Relaxed structures: Al2Se3

In Al2Se3, every Se atom was replaced by S or Te. Each began in the structure of Al2Se3, and the atoms and the lattice relaxed within its symmetry.

Al2Se3 (P3m1), relaxed in rev-vdW-DF2 (Quantum ESPRESSO):
{"group": "P3m1", "cell": {"a": 3.774, "c": 9.43}, "sites": [["Al", "1a", 0, 0, 0.9872], ["Al", "1c", "2/3", "1/3", 0.3999], ["Se", "1a", 0, 0, 0.2364], ["Se", "1b", "1/3", "2/3", 0.5326], ["Se", "1c", "2/3", "1/3", 0.8696]]}

Al2Se3 (P3m1), relaxed in vdW-DF (SIESTA):
{"group": "P3m1", "cell": {"a": 3.865, "c": 9.833}, "sites": [["Al", "1b", "1/3", "2/3", 0.6041], ["Al", "1c", "2/3", "1/3", 0.0077], ["Se", "1a", 0, 0, 0.4759], ["Se", "1b", "1/3", "2/3", 0.1209], ["Se", "1c", "2/3", "1/3", 0.7658]]}

Al2S3 (P3m1), relaxed in r2SCAN+D3(BJ) (VASP):
{"group": "P3m1", "cell": {"a": 3.55, "c": 8.868}, "sites": [["Al", "1b", "1/3", "2/3", 0.6002], ["Al", "1c", "2/3", "1/3", 0.0126], ["S", "1a", 0, 0, 0.4729], ["S", "1b", "1/3", "2/3", 0.1227], ["S", "1c", "2/3", "1/3", 0.7659]]}

Al2S3 (P3m1), relaxed in rev-vdW-DF2 (Quantum ESPRESSO):
{"group": "P3m1", "cell": {"a": 3.576, "c": 8.898}, "sites": [["Al", "1b", "1/3", "2/3", 0.5994], ["Al", "1c", "2/3", "1/3", 0.0134], ["S", "1a", 0, 0, 0.4707], ["S", "1b", "1/3", "2/3", 0.1257], ["S", "1c", "2/3", "1/3", 0.7652]]}

Al2S3 (P3m1), relaxed in r2SCAN+rVV10 (VASP):
{"group": "P3m1", "cell": {"a": 3.558, "c": 8.902}, "sites": [["Al", "1a", 0, 0, 0.9878], ["Al", "1c", "2/3", "1/3", 0.3995], ["S", "1a", 0, 0, 0.2341], ["S", "1b", "1/3", "2/3", 0.5265], ["S", "1c", "2/3", "1/3", 0.8778]]}

Al2S3 (P3m1), relaxed in vdW-DF (SIESTA):
{"group": "P3m1", "cell": {"a": 3.64, "c": 9.203}, "sites": [["Al", "1b", "1/3", "2/3", 0.6022], ["Al", "1c", "2/3", "1/3", 0.0094], ["S", "1a", 0, 0, 0.4768], ["S", "1b", "1/3", "2/3", 0.1191], ["S", "1c", "2/3", "1/3", 0.7668]]}

Al2Te3 (P3m1), relaxed in r2SCAN+D3(BJ) (VASP):
{"group": "P3m1", "cell": {"a": 4.085, "c": 10.259}, "sites": [["Al", "1a", 0, 0, 0.9881], ["Al", "1c", "2/3", "1/3", 0.3978], ["Te", "1a", 0, 0, 0.2373], ["Te", "1b", "1/3", "2/3", 0.5329], ["Te", "1c", "2/3", "1/3", 0.8696]]}

Al2Te3 (P3m1), relaxed in rev-vdW-DF2 (Quantum ESPRESSO):
{"group": "P3m1", "cell": {"a": 4.112, "c": 10.224}, "sites": [["Al", "1a", 0, 0, 0.9856], ["Al", "1c", "2/3", "1/3", 0.3996], ["Te", "1a", 0, 0, 0.2389], ["Te", "1b", "1/3", "2/3", 0.5374], ["Te", "1c", "2/3", "1/3", 0.8642]]}

Al2Te3 (P3m1), relaxed in vdW-DF (SIESTA):
{"group": "P3m1", "cell": {"a": 4.215, "c": 10.736}, "sites": [["Al", "1a", 0, 0, 0.9924], ["Al", "1c", "2/3", "1/3", 0.3945], ["Te", "1a", 0, 0, 0.2363], ["Te", "1b", "1/3", "2/3", 0.5264], ["Te", "1c", "2/3", "1/3", 0.8762]]}

Al2S3 (P3m1), held on the lattice of Al2Se3, relaxed in r2SCAN+D3(BJ) (VASP):
{"group": "P3m1", "cell": {"a": 3.743, "c": 9.393}, "sites": [["Al", "1b", "1/3", "2/3", 0.6111], ["Al", "1c", "2/3", "1/3", 0.0011], ["S", "1a", 0, 0, 0.4984], ["S", "1b", "1/3", "2/3", 0.0965], ["S", "1c", "2/3", "1/3", 0.7672]]}

Al2S3 (P3m1), held on the lattice of Al2Se3, relaxed in rev-vdW-DF2 (Quantum ESPRESSO):
{"group": "P3m1", "cell": {"a": 3.774, "c": 9.43}, "sites": [["Al", "1b", "1/3", "2/3", 0.6105], ["Al", "1c", "2/3", "1/3", 0.0016], ["S", "1a", 0, 0, 0.4967], ["S", "1b", "1/3", "2/3", 0.099], ["S", "1c", "2/3", "1/3", 0.7665]]}

Al2S3 (P3m1), held on the lattice of Al2Se3, relaxed in vdW-DF (SIESTA):
{"group": "P3m1", "cell": {"a": 3.865, "c": 9.833}, "sites": [["Al", "1a", 0, 0, 0.0037], ["Al", "1c", "2/3", "1/3", 0.3852], ["S", "1a", 0, 0, 0.232], ["S", "1b", "1/3", "2/3", 0.4957], ["S", "1c", "2/3", "1/3", 0.9091]]}
